Relaxed structures: PdCoO2

Hydrostatic pressure was applied to PdCoO2. The atoms and the lattice relaxed at each pressure.

PdCoO2 (R-3m), at 2.5 GPa, relaxed in r2SCAN (our DFT code):
{"group": "R-3m", "cell": {"a": 2.813, "c": 17.72}, "sites": [["Co", "3a", 0, 0, 0], ["O", "6c", 0, 0, 0.3875], ["Pd", "3b", 0, 0, 0.5]]}

PdCoO2 (R-3m), at 2.5 GPa, relaxed in PBEsol (our DFT code):
{"group": "R-3m", "cell": {"a": 2.802, "c": 17.602}, "sites": [["Co", "3a", 0, 0, 0], ["O", "6c", 0, 0, 0.3876], ["Pd", "3b", 0, 0, 0.5]]}

PdCoO2 (R-3m), at 2.5 GPa, relaxed in LDA (VASP):
{"group": "R-3m", "cell": {"a": 2.775, "c": 17.467}, "sites": [["Co", "3a", 0, 0, 0], ["O", "6c", 0, 0, 0.3877], ["Pd", "3b", 0, 0, 0.5]]}

PdCoO2 (R-3m), at 2.5 GPa, relaxed in r2SCAN+rVV10 (our DFT code):
{"group": "R-3m", "cell": {"a": 2.802, "c": 17.693}, "sites": [["Co", "3a", 0, 0, 0], ["O", "6c", 0, 0, 0.3877], ["Pd", "3b", 0, 0, 0.5]]}

PdCoO2 (R-3m), at 5 GPa, relaxed in r2SCAN (our DFT code):
{"group": "R-3m", "cell": {"a": 2.801, "c": 17.687}, "sites": [["Co", "3a", 0, 0, 0], ["O", "6c", 0, 0, 0.3876], ["Pd", "3b", 0, 0, 0.5]]}

PdCoO2 (R-3m), at 5 GPa, relaxed in PBEsol (our DFT code):
{"group": "R-3m", "cell": {"a": 2.79, "c": 17.573}, "sites": [["Co", "3a", 0, 0, 0], ["O", "6c", 0, 0, 0.3877], ["Pd", "3b", 0, 0, 0.5]]}

PdCoO2 (R-3m), at 5 GPa, relaxed in LDA (VASP):
{"group": "R-3m", "cell": {"a": 2.764, "c": 17.442}, "sites": [["Co", "3a", 0, 0, 0], ["O", "6c", 0, 0, 0.3879], ["Pd", "3b", 0, 0, 0.5]]}

PdCoO2 (R-3m), at 5 GPa, relaxed in r2SCAN+rVV10 (our DFT code):
{"group": "R-3m", "cell": {"a": 2.79, "c": 17.661}, "sites": [["Co", "3a", 0, 0, 0], ["O", "6c", 0, 0, 0.3878], ["Pd", "3b", 0, 0, 0.5]]}

PdCoO2 (R-3m), at 7.5 GPa, relaxed in r2SCAN (our DFT code):
{"group": "R-3m", "cell": {"a": 2.789, "c": 17.656}, "sites": [["Co", "3a", 0, 0, 0], ["O", "6c", 0, 0, 0.3878], ["Pd", "3b", 0, 0, 0.5]]}

PdCoO2 (R-3m), at 7.5 GPa, relaxed in PBEsol (our DFT code):
{"group": "R-3m", "cell": {"a": 2.778, "c": 17.545}, "sites": [["Co", "3a", 0, 0, 0], ["O", "6c", 0, 0, 0.3879], ["Pd", "3b", 0, 0, 0.5]]}

PdCoO2 (R-3m), at 7.5 GPa, relaxed in LDA (VASP):
{"group": "R-3m", "cell": {"a": 2.753, "c": 17.419}, "sites": [["Co", "3a", 0, 0, 0], ["O", "6c", 0, 0, 0.388], ["Pd", "3b", 0, 0, 0.5]]}

PdCoO2 (R-3m), at 7.5 GPa, relaxed in r2SCAN+rVV10 (our DFT code):
{"group": "R-3m", "cell": {"a": 2.779, "c": 17.631}, "sites": [["Co", "3a", 0, 0, 0], ["O", "6c", 0, 0, 0.3879], ["Pd", "3b", 0, 0, 0.5]]}

PdCoO2 (R-3m), at 10 GPa, relaxed in r2SCAN (our DFT code):
{"group": "R-3m", "cell": {"a": 2.778, "c": 17.626}, "sites": [["Co", "3a", 0, 0, 0], ["O", "6c", 0, 0, 0.3879], ["Pd", "3b", 0, 0, 0.5]]}

PdCoO2 (R-3m), at 10 GPa, relaxed in PBEsol (our DFT code):
{"group": "R-3m", "cell": {"a": 2.767, "c": 17.519}, "sites": [["Co", "3a", 0, 0, 0], ["O", "6c", 0, 0, 0.388], ["Pd", "3b", 0, 0, 0.5]]}

PdCoO2 (R-3m), at 10 GPa, relaxed in LDA (VASP):
{"group": "R-3m", "cell": {"a": 2.743, "c": 17.396}, "sites": [["Co", "3a", 0, 0, 0], ["O", "6c", 0, 0, 0.3881], ["Pd", "3b", 0, 0, 0.5]]}

PdCoO2 (R-3m), at 10 GPa, relaxed in r2SCAN+rVV10 (our DFT code):
{"group": "R-3m", "cell": {"a": 2.768, "c": 17.603}, "sites": [["Co", "3a", 0, 0, 0], ["O", "6c", 0, 0, 0.388], ["Pd", "3b", 0, 0, 0.5]]}
